Relaxed structures: Nb3Rh7

Films of Nb3Rh7 with (100) faces were cut to different thicknesses. Each has the bulk's composition, and bare surfaces. Indices refer to the conventional cell of the ordered crystal (C2/m). On the cubic axes of the simpler crystal in which Nb and Rh aren't told apart, (100) is of the type {110}. The in-plane lattice was held at the bulk's, and all atoms relaxed.

Nb3Rh7 (C2/m), relaxed in PBEsol:
{"group": "C2/m", "cell": {"a": 14.102, "b": 3.874, "c": 5.458, "beta": 102.91}, "sites": [["Nb", "2a", 0, 0, 0], ["Nb", "4i", 0.1913, 0, 0.6217], ["Rh", "2c", 0, 0, 0.5], ["Rh", "4i", 0.0987, 0.5, 0.805], ["Rh", "4i", 0.1012, 0.5, 0.3101], ["Rh", "4i", 0.2022, 0, 0.1167]]}

Nb3Rh7 (C2/m), relaxed in r2SCAN+D3(BJ)-ATM:
{"group": "C2/m", "cell": {"a": 14.159, "b": 3.885, "c": 5.479, "beta": 103.05}, "sites": [["Nb", "2a", 0, 0, 0], ["Nb", "4i", 0.1912, 0, 0.6235], ["Rh", "2c", 0, 0, 0.5], ["Rh", "4i", 0.0983, 0.5, 0.8062], ["Rh", "4i", 0.1015, 0.5, 0.3116], ["Rh", "4i", 0.2026, 0, 0.1189]]}

The (100) surface of Nb3Rh7 (C2/m), 6.9 Å film, relaxed in r2SCAN:
10
Lattice="3.8937 0 0 0 5.4912 0 0 0 18.5555" pbc="T T F"
Rh 1.947 1.585 6.692
Nb 1.947 4.331 6.743
Rh 0 0.184 7.802
Rh 0 2.986 7.802
Nb 1.947 1.585 9.278
Rh 1.947 4.331 9.278
Rh 0 0.184 10.753
Rh 0 2.986 10.753
Nb 1.947 4.331 11.813
Rh 1.947 1.585 11.863

The (100) surface of Nb3Rh7 (C2/m), 6.9 Å film, relaxed in PBEsol:
10
Lattice="3.8738 0 0 0 5.4582 0 0 0 18.5555" pbc="T T F"
Rh 1.937 1.576 6.701
Nb 1.937 4.305 6.746
Rh 0 0.185 7.816
Rh 0 2.966 7.816
Nb 1.937 1.576 9.278
Rh 1.937 4.305 9.278
Rh 0 0.186 10.739
Rh 0 2.966 10.739
Nb 1.937 4.305 11.809
Rh 1.937 1.576 11.854

The (100) surface of Nb3Rh7 (C2/m), 6.9 Å film, relaxed in r2SCAN+D3(BJ)-ATM:
10
Lattice="3.8854 0 0 0 5.4787 0 0 0 18.5555" pbc="T T F"
Rh 1.943 1.581 6.692
Nb 1.943 4.321 6.745
Rh 0 0.185 7.807
Rh 0 2.978 7.807
Nb 1.943 1.581 9.278
Rh 1.943 4.321 9.278
Rh 0 0.185 10.748
Rh 0 2.978 10.748
Nb 1.943 4.321 11.811
Rh 1.943 1.581 11.863

The (100) surface of Nb3Rh7 (C2/m), 13.7 Å film, relaxed in r2SCAN:
20
Lattice="3.8937 0 0 0 5.4912 0 0 0 25.4281" pbc="T T F"
Rh 1.947 1.608 6.653
Nb 1.947 4.353 6.745
Rh 0 0.23 7.791
Rh 0 3.001 7.797
Rh 1.947 4.369 9.234
Nb 1.947 1.581 9.271
Rh 0 2.994 10.607
Rh 0 0.204 10.67
Nb 1.947 4.248 11.935
Rh 1.947 1.581 12.054
Rh 0 3.175 13.374
Nb 0 0.507 13.493
Rh 1.947 1.762 14.821
Rh 1.947 4.552 14.758
Rh 0 0.387 16.194
Nb 0 3.175 16.158
Rh 1.947 1.755 17.631
Rh 1.947 4.525 17.637
Nb 0 0.402 18.684
Rh 0 3.147 18.775

The (100) surface of Nb3Rh7 (C2/m), 13.7 Å film, relaxed in PBEsol:
20
Lattice="3.8738 0 0 0 5.4582 0 0 0 25.4281" pbc="T T F"
Rh 1.937 1.603 6.683
Nb 1.937 4.33 6.767
Rh 0 0.234 7.827
Rh 0 2.983 7.834
Nb 1.937 1.577 9.285
Rh 1.937 4.342 9.256
Rh 0 2.983 10.628
Rh 0 0.213 10.678
Nb 1.937 4.238 11.939
Rh 1.937 1.583 12.055
Rh 0 3.143 13.373
Nb 0 0.488 13.489
Rh 1.937 4.513 14.75
Rh 1.937 1.744 14.8
Nb 0 3.15 16.143
Rh 0 0.385 16.172
Rh 1.937 1.744 17.594
Rh 1.937 4.492 17.601
Nb 0 0.397 18.661
Rh 0 3.123 18.745

The (100) surface of Nb3Rh7 (C2/m), 13.7 Å film, relaxed in r2SCAN+D3(BJ)-ATM:
20
Lattice="3.8854 0 0 0 5.4787 0 0 0 25.4281" pbc="T T F"
Rh 1.943 1.605 6.661
Nb 1.943 4.344 6.753
Rh 0 0.232 7.805
Rh 0 2.993 7.81
Rh 1.943 4.359 9.243
Nb 1.943 1.578 9.28
Rh 0 2.987 10.612
Rh 0 0.205 10.674
Nb 1.943 4.241 11.937
Rh 1.943 1.578 12.054
Rh 0 3.167 13.374
Nb 0 0.503 13.491
Rh 1.943 1.757 14.816
Rh 1.943 4.54 14.754
Nb 0 3.166 16.148
Rh 0 0.386 16.185
Rh 1.943 1.751 17.618
Rh 1.943 4.513 17.623
Nb 0 0.401 18.675
Rh 0 3.14 18.767

The (100) surface of Nb3Rh7 (C2/m), 20.6 Å film, relaxed in r2SCAN:
30
Lattice="3.8937 0 0 0 5.4912 0 0 0 32.3007" pbc="T T F"
Rh 1.947 1.6 6.635
Nb 1.947 4.344 6.724
Rh 0 0.221 7.77
Rh 0 2.991 7.777
Nb 1.947 1.577 9.249
Rh 1.947 4.359 9.214
Rh 0 0.199 10.648
Rh 0 2.987 10.593
Nb 1.947 4.257 11.905
Rh 1.947 1.582 12.038
Rh 0 3.178 13.353
Nb 0 0.504 13.5
Rh 1.947 4.56 14.744
Rh 1.947 1.79 14.794
Rh 0 0.425 16.15
Nb 0 3.17 16.15
Rh 1.947 4.55 17.507
Rh 1.947 1.78 17.556
Nb 0 0.345 18.801
Rh 0 3.162 18.948
Rh 1.947 4.758 20.263
Nb 1.947 2.083 20.395
Rh 0 0.65 21.652
Rh 0 3.354 21.708
Rh 1.947 1.981 23.087
Nb 1.947 4.763 23.052
Rh 0 0.628 24.531
Rh 0 3.349 24.523
Nb 1.947 1.996 25.576
Rh 1.947 4.74 25.666

The (100) surface of Nb3Rh7 (C2/m), 20.6 Å film, relaxed in PBEsol:
30
Lattice="3.8738 0 0 0 5.4582 0 0 0 32.3007" pbc="T T F"
Rh 1.937 1.598 6.684
Nb 1.937 4.324 6.767
Rh 0 0.228 7.825
Rh 0 2.977 7.834
Nb 1.937 1.577 9.284
Rh 1.937 4.337 9.256
Rh 0 2.981 10.634
Rh 0 0.212 10.677
Nb 1.937 4.25 11.93
Rh 1.937 1.588 12.058
Rh 0 3.152 13.374
Nb 0 0.492 13.513
Rh 1.937 1.774 14.796
Rh 1.937 4.527 14.757
Rh 0 0.422 16.15
Nb 0 3.151 16.15
Rh 1.937 1.775 17.543
Rh 1.937 4.528 17.505
Nb 0 0.352 18.788
Rh 0 3.15 18.927
Rh 1.937 4.714 20.242
Nb 1.937 2.052 20.371
Rh 0 0.632 21.624
Rh 0 3.322 21.667
Rh 1.937 1.966 23.045
Nb 1.937 4.725 23.016
Rh 0 0.616 24.475
Rh 0 3.326 24.467
Nb 1.937 1.978 25.534
Rh 1.937 4.704 25.616

The (100) surface of Nb3Rh7 (C2/m), 20.6 Å film, relaxed in r2SCAN+D3(BJ)-ATM:
30
Lattice="3.8854 0 0 0 5.4787 0 0 0 32.3007" pbc="T T F"
Rh 1.943 1.591 6.651
Nb 1.943 4.33 6.741
Rh 0 0.217 7.791
Rh 0 2.979 7.798
Rh 1.943 4.345 9.23
Nb 1.943 1.571 9.267
Rh 0 2.976 10.607
Rh 0 0.196 10.661
Nb 1.943 4.247 11.915
Rh 1.943 1.576 12.046
Rh 0 3.169 13.36
Nb 0 0.499 13.505
Rh 1.943 4.548 14.748
Rh 1.943 1.785 14.796
Rh 0 0.424 16.15
Nb 0 3.163 16.15
Rh 1.943 4.541 17.504
Rh 1.943 1.778 17.553
Nb 0 0.348 18.795
Rh 0 3.157 18.94
Rh 1.943 4.75 20.255
Nb 1.943 2.079 20.386
Rh 0 0.651 21.64
Rh 0 3.35 21.694
Nb 1.943 4.755 23.034
Rh 1.943 1.981 23.07
Rh 0 0.63 24.51
Rh 0 3.347 24.503
Nb 1.943 1.996 25.559
Rh 1.943 4.735 25.65
